Relaxed structures: Sc2Ge2Te5

The Sc and Ge atoms of Sc2Ge2Te5 were arranged in different patterns on the sites that they share. All patterns used one cell of 18 atoms with 8 of these sites, and the atoms and the lattice relaxed.

Sc2Ge2Te5 (P3m1), P3m1 order with 14% unlike pairs, relaxed in rev-vdW-DF2 (Quantum ESPRESSO):
{"group": "P3m1", "cell": {"a": 4.082, "c": 35.162}, "sites": [["Ge", "1a", 0, 0, 0.1675], ["Ge", "1a", 0, 0, 0.6654], ["Ge", "1b", "1/3", "2/3", 0.0589], ["Ge", "1c", "2/3", "1/3", 0.9513], ["Sc", "1a", 0, 0, 0.3432], ["Sc", "1a", 0, 0, 0.8395], ["Sc", "1b", "1/3", "2/3", 0.547], ["Sc", "1c", "2/3", "1/3", 0.4462], ["Te", "1a", 0, 0, 0.4954], ["Te", "1a", 0, 0, 0.9959], ["Te", "1b", "1/3", "2/3", 0.2098], ["Te", "1b", "1/3", "2/3", 0.3965], ["Te", "1b", "1/3", "2/3", 0.7075], ["Te", "1b", "1/3", "2/3", 0.8898], ["Te", "1c", "2/3", "1/3", 0.1023], ["Te", "1c", "2/3", "1/3", 0.2983], ["Te", "1c", "2/3", "1/3", 0.5933], ["Te", "1c", "2/3", "1/3", 0.7923]]}

Sc2Ge2Te5 (P-3m1), P-3m1 order with 0% unlike pairs, relaxed in rev-vdW-DF2 (Quantum ESPRESSO):
{"group": "P-3m1", "cell": {"a": 4.096, "c": 34.131}, "sites": [["Ge", "2c", 0, 0, 0.162], ["Ge", "2d", "1/3", "2/3", 0.0533], ["Sc", "2c", 0, 0, 0.3443], ["Sc", "2d", "1/3", "2/3", 0.5485], ["Te", "1a", 0, 0, 0], ["Te", "1b", 0, 0, 0.5], ["Te", "2d", "1/3", "2/3", 0.2063], ["Te", "2d", "1/3", "2/3", 0.3996], ["Te", "2d", "1/3", "2/3", 0.7016], ["Te", "2d", "1/3", "2/3", 0.8987]]}
